Relaxed structures: CsNa2LaI6

In CsNa2LaI6, every I atom was replaced by Cl or Br. Each began in the structure of CsNa2LaI6, and the atoms and the lattice relaxed within its symmetry.

CsNa2LaI6 (R3), relaxed in SCAN+rVV10 (VASP):
{"group": "R3", "cell": {"a": 8.227, "c": 22.424}, "sites": [["Cs", "3a", 0, 0, 0.0058], ["I", "9b", 0.0014, 0.3376, 0.5425], ["I", "9b", 0.0042, 0.5639, 0.0452], ["La", "3a", 0, 0, 0.4714], ["Na", "3a", 0, 0, 0.2812], ["Na", "3a", 0, 0, 0.8]]}

CsNa2LaCl6 (R3), relaxed in PBEsol (our DFT code):
{"group": "R3", "cell": {"a": 7.299, "c": 19.694}, "sites": [["Cl", "9b", 0.0099, 0.3372, 0.7931], ["Cl", "9b", 0.1211, 0.77, 0.2857], ["Cs", "3a", 0, 0, 0.9908], ["La", "3a", 0, 0, 0.5231], ["Na", "3a", 0, 0, 0.2066], ["Na", "3a", 0, 0, 0.7216]]}

CsNa2LaCl6 (R3), relaxed in SCAN+rVV10 (VASP):
{"group": "R3", "cell": {"a": 7.228, "c": 19.387}, "sites": [["Cl", "9b", 0.0182, 0.3337, 0.794], ["Cl", "9b", 0.1336, 0.7873, 0.2881], ["Cs", "3a", 0, 0, 0.9834], ["La", "3a", 0, 0, 0.522], ["Na", "3a", 0, 0, 0.2063], ["Na", "3a", 0, 0, 0.7204]]}

CsNa2LaBr6 (R3), relaxed in PBEsol (our DFT code):
{"group": "R3", "cell": {"a": 7.659, "c": 20.855}, "sites": [["Br", "9b", 0.0058, 0.3384, 0.7917], ["Br", "9b", 0.1154, 0.7697, 0.2868], ["Cs", "3a", 0, 0, 0.9925], ["La", "3a", 0, 0, 0.5261], ["Na", "3a", 0, 0, 0.2036], ["Na", "3a", 0, 0, 0.7208]]}
